Orthorhombic CaPb3Mo2O10 from first principles

This crystal was derived from Ba2MoO5 (I4mm) by replacing Ba by Pb, then replacing 25% of the Pb by Ca in an ordered pattern.

How was it computed?
We optimised the atoms and lattice with plane-wave r2SCAN+rVV10 in VASP, keeping the symmetry. We then ran the hybrid HSE06 (VASP) on the result. For comparison we relaxed it with rev-vdW-DF2 (VASP).

Computing times, on virtual CPUs of a shared AMD EPYC server
Method | k-points | One run
r2SCAN+rVV10 (VASP) | 4×4×3 | 4.5 min on 16 CPUs
rev-vdW-DF2 (VASP) | 4×4×3 | 2.7 min on 6 CPUs
HSE06 (VASP) | 3×3×2 | 12 min on 16 CPUs
One run is the wall time to compute the 16-atom cell from scratch, at fixed geometry with those k-points, plus any analysis of its bands, orbitals and charges, which differs between methods.

A machine-learned potential finds that this structure, once disturbed, distorts and gains at least 12 meV per atom. Spin-orbit coupling is left out of the properties listed below, though the crystal holds Pb. Optical values are for the mean permittivity over polarisations, from direct transitions, broadened by 0.1 eV or more, and lack excitons, local fields and phonons. They have a k-mesh of their own (6×6×4), which can leave them a few per cent off. For HSE06 they come from the transitions of r2SCAN+rVV10, all moved by the difference between the direct gaps, which can jump by a few tenths of an eV where that gap changes its k-point or its bands. The onset of absorption is not the band gap. In tests on known crystals, it was typically 23% too low in PBEsol and 8% too low in r2SCAN, but 9% too high with the hybrid HSE06.

Where are the atoms?
data_CaPb3Mo2O10
_symmetry_space_group_name_H-M 'Pmm2'
_symmetry_Int_Tables_number 25
_cell_length_a 5.686
_cell_length_b 5.89
_cell_length_c 8.406
_cell_angle_alpha 90
_cell_angle_beta 90
_cell_angle_gamma 90
loop_
_atom_site_label
_atom_site_fract_x
_atom_site_fract_y
_atom_site_fract_z
O1 0 0 0.5546
O2 0.5 0.5 0.0486
O3 0.2758 0.284 0.3242
O4 0.2221 0.2158 0.8323
Mo1 0 0 0.7639
Mo2 0.5 0.5 0.2561
Ca1 0 0.5 0.9408
Pb1 0.5 0 0.4632
Pb2 0.5 0 0.9749
Pb3 0 0.5 0.473

What does the calculation predict?
Property | Method and value
Band gap (eV) | r2SCAN+rVV10 gives 2.34, HSE06 gives 3.07, rev-vdW-DF2 gives 2.09
Formation energy (eV/atom) | r2SCAN+rVV10 gives −1.981, rev-vdW-DF2 gives −1.940
Volume per atom (Å³) | r2SCAN+rVV10 gives 17.60, rev-vdW-DF2 gives 18.14
Onset of strong absorption (10 per μm), in eV | r2SCAN+rVV10 gives 2.81, HSE06 gives 3.52, rev-vdW-DF2 gives 2.52

In r2SCAN+rVV10 the gap is indirect; the valence edge is mainly O p.